Relaxed structures: Zn4SeTe3

The amount of Al in Zn4SeTe3 was varied, by putting it in place of one Zn atom (site 2 of 4) in cells of 72, 32 and 8 atoms. In each cell the atoms and the lattice relaxed.

Zn4SeTe3 (P3m1), relaxed in vdW-DF-cx (VASP):
{"group": "P3m1", "cell": {"a": 4.228, "c": 13.907}, "sites": [["Se", "1b", "1/3", "2/3", 0.1883], ["Te", "1b", "1/3", "2/3", 0.6866], ["Te", "1c", "2/3", "1/3", 0.4298], ["Te", "1c", "2/3", "1/3", 0.9434], ["Zn", "1b", "1/3", "2/3", 0.0113], ["Zn", "1b", "1/3", "2/3", 0.4972], ["Zn", "1c", "2/3", "1/3", 0.2394], ["Zn", "1c", "2/3", "1/3", 0.7541]]}

Zn4SeTe3 (P3m1), relaxed in vdW-DF3-opt2 (Quantum ESPRESSO):
{"group": "P3m1", "cell": {"a": 4.24, "c": 13.955}, "sites": [["Se", "1b", "1/3", "2/3", 0.1881], ["Te", "1b", "1/3", "2/3", 0.6866], ["Te", "1c", "2/3", "1/3", 0.4297], ["Te", "1c", "2/3", "1/3", 0.9435], ["Zn", "1b", "1/3", "2/3", 0.0114], ["Zn", "1b", "1/3", "2/3", 0.4972], ["Zn", "1c", "2/3", "1/3", 0.2394], ["Zn", "1c", "2/3", "1/3", 0.7541]]}

Al substituting for Zn (site 2 of 4) in Zn4SeTe3 (P3m1), 2.78% Al, relaxed in r2SCAN (our DFT code):
{"group": "R3m", "cell": {"a": 12.763, "c": 41.726}, "sites": [["Al", "3a", 0, 0, 0.8111], ["Se", "9b", 0.2205, 0.1102, 0.8258], ["Se", "9b", 0.2211, 0.1106, 0.1594], ["Se", "9b", 0.2217, 0.1109, 0.4928], ["Te", "3a", 0, 0, 0.0788], ["Te", "3a", 0, 0, 0.241], ["Te", "3a", 0, 0, 0.4121], ["Te", "3a", 0, 0, 0.5744], ["Te", "3a", 0, 0, 0.7464], ["Te", "3a", 0, 0, 0.9075], ["Te", "9b", 0.2221, 0.111, 0.6601], ["Te", "9b", 0.2222, 0.4443, 0.9931], ["Te", "9b", 0.2222, 0.4444, 0.6597], ["Te", "18c", 0.0001, 0.3334, 0.2407], ["Te", "18c", 0.0002, 0.3327, 0.0789], ["Zn", "3a", 0, 0, 0.1426], ["Zn", "3a", 0, 0, 0.3043], ["Zn", "3a", 0, 0, 0.4758], ["Zn", "3a", 0, 0, 0.6377], ["Zn", "3a", 0, 0, 0.971], ["Zn", "9b", 0.2211, 0.4422, 0.3903], ["Zn", "9b", 0.2217, 0.1108, 0.5517], ["Zn", "9b", 0.2218, 0.1109, 0.2183], ["Zn", "9b", 0.2219, 0.1109, 0.0564], ["Zn", "9b", 0.222, 0.111, 0.8854], ["Zn", "9b", 0.222, 0.111, 0.3898], ["Zn", "18c", 0.0002, 0.3335, 0.3042], ["Zn", "18c", 0.0018, 0.3371, 0.8093]]}

Al substituting for Zn (site 2 of 4) in Zn4SeTe3 (P3m1), 2.78% Al, relaxed in PBEsol (our DFT code):
{"group": "R3m", "cell": {"a": 12.669, "c": 41.399}, "sites": [["Al", "3a", 0, 0, 0.8116], ["Se", "9b", 0.2211, 0.1106, 0.1593], ["Se", "9b", 0.2218, 0.1109, 0.4927], ["Se", "9b", 0.2219, 0.4438, 0.4924], ["Te", "3a", 0, 0, 0.0788], ["Te", "3a", 0, 0, 0.241], ["Te", "3a", 0, 0, 0.4121], ["Te", "3a", 0, 0, 0.5744], ["Te", "3a", 0, 0, 0.7464], ["Te", "3a", 0, 0, 0.9072], ["Te", "9b", 0.222, 0.111, 0.6602], ["Te", "9b", 0.2221, 0.1111, 0.9929], ["Te", "9b", 0.2222, 0.4444, 0.9931], ["Te", "18c", 0, 0.3336, 0.9074], ["Te", "18c", 0.0002, 0.3326, 0.0789], ["Zn", "3a", 0, 0, 0.1426], ["Zn", "3a", 0, 0, 0.3043], ["Zn", "3a", 0, 0, 0.4759], ["Zn", "3a", 0, 0, 0.6378], ["Zn", "3a", 0, 0, 0.9707], ["Zn", "9b", 0.2212, 0.4425, 0.3903], ["Zn", "9b", 0.2217, 0.1109, 0.5517], ["Zn", "9b", 0.2218, 0.1109, 0.0563], ["Zn", "9b", 0.2218, 0.1109, 0.2184], ["Zn", "9b", 0.222, 0.111, 0.3898], ["Zn", "9b", 0.222, 0.4441, 0.552], ["Zn", "18c", 0.0003, 0.3335, 0.3042], ["Zn", "18c", 0.0017, 0.3371, 0.8093]]}

Al substituting for Zn (site 2 of 4) in Zn4SeTe3 (P3m1), 6.25% Al, relaxed in r2SCAN (our DFT code):
{"group": "P3m1", "cell": {"a": 8.544, "c": 13.868}, "sites": [["Al", "1a", 0, 0, 0.2302], ["Se", "1b", "1/3", "2/3", 0.1887], ["Se", "3d", 0.3324, 0.1662, 0.1896], ["Te", "1a", 0, 0, 0.427], ["Te", "1a", 0, 0, 0.945], ["Te", "1b", "1/3", "2/3", 0.6894], ["Te", "3d", 0.0015, 0.5007, 0.4307], ["Te", "3d", 0.3328, 0.1664, 0.687], ["Te", "3d", 0.5002, 0.0004, 0.9453], ["Zn", "1a", 0, 0, 0.7539], ["Zn", "1b", "1/3", "2/3", 0.0117], ["Zn", "1b", "1/3", "2/3", 0.4989], ["Zn", "3d", 0.0028, 0.5014, 0.2385], ["Zn", "3d", 0.3331, 0.1666, 0.011], ["Zn", "3d", 0.3352, 0.1676, 0.4956], ["Zn", "3d", 0.5004, 0.0008, 0.754]]}

Al substituting for Zn (site 2 of 4) in Zn4SeTe3 (P3m1), 6.25% Al, relaxed in PBEsol (our DFT code):
{"group": "P3m1", "cell": {"a": 8.484, "c": 13.75}, "sites": [["Al", "1a", 0, 0, 0.2278], ["Se", "1b", "1/3", "2/3", 0.1889], ["Se", "3d", 0.3356, 0.1678, 0.1899], ["Te", "1a", 0, 0, 0.4263], ["Te", "1a", 0, 0, 0.9463], ["Te", "1b", "1/3", "2/3", 0.6894], ["Te", "3d", 0.0015, 0.5007, 0.431], ["Te", "3d", 0.3322, 0.1661, 0.6871], ["Te", "3d", 0.5001, 0.0002, 0.9449], ["Zn", "1a", 0, 0, 0.7549], ["Zn", "1b", "1/3", "2/3", 0.0113], ["Zn", "1b", "1/3", "2/3", 0.499], ["Zn", "3d", 0.0032, 0.5016, 0.2388], ["Zn", "3d", 0.3341, 0.167, 0.0111], ["Zn", "3d", 0.3342, 0.1671, 0.4956], ["Zn", "3d", 0.5005, 0.0011, 0.7536]]}

Al substituting for Zn (site 2 of 4) in Zn4SeTe3 (P3m1), 25% Al, relaxed in r2SCAN (our DFT code):
8
Lattice="4.3607 0 0 -2.1803 3.7764 0 0 0 13.5224" pbc="T T T"
Zn 0 2.518 0.153
Se 0 2.518 2.639
Al 2.18 1.259 3.07
Te 2.18 1.259 5.799
Zn 0 2.518 6.667
Te 0 2.518 9.322
Zn 2.18 1.259 10.198
Te 2.18 1.259 12.862

Al substituting for Zn (site 2 of 4) in Zn4SeTe3 (P3m1), 25% Al, relaxed in PBEsol (our DFT code):
8
Lattice="4.3398 0 0 -2.1699 3.7584 0 0 0 13.3322" pbc="T T T"
Zn 0 2.506 0.144
Se 0 2.506 2.611
Al 2.17 1.253 3.004
Te 2.17 1.253 5.722
Zn 0 2.506 6.567
Te 0 2.506 9.203
Zn 2.17 1.253 10.048
Te 2.17 1.253 12.698

Al substituting for Zn (site 2 of 4) in Zn4SeTe3 (P3m1), 25% Al, relaxed in vdW-DF-cx (VASP):
8
Lattice="4.3571 0 0 -2.1786 3.7734 0 0 0 13.413" pbc="T T T"
Zn 0 2.516 0.145
Se 0 2.516 2.632
Al 2.179 1.258 3.024
Te 2.179 1.258 5.752
Zn 0 2.516 6.608
Te 0 2.516 9.256
Zn 2.179 1.258 10.109
Te 2.179 1.258 12.772

Al substituting for Zn (site 2 of 4) in Zn4SeTe3 (P3m1), 25% Al, relaxed in vdW-DF3-opt2 (Quantum ESPRESSO):
8
Lattice="4.3667 0 0 -2.1833 3.7817 0 0 0 13.5058" pbc="T T T"
Zn 0 2.521 0.148
Se 0 2.521 2.642
Al 2.183 1.261 3.057
Te 2.183 1.261 5.793
Zn 0 2.521 6.659
Te 0 2.521 9.316
Zn 2.183 1.261 10.18
Te 2.183 1.261 12.851
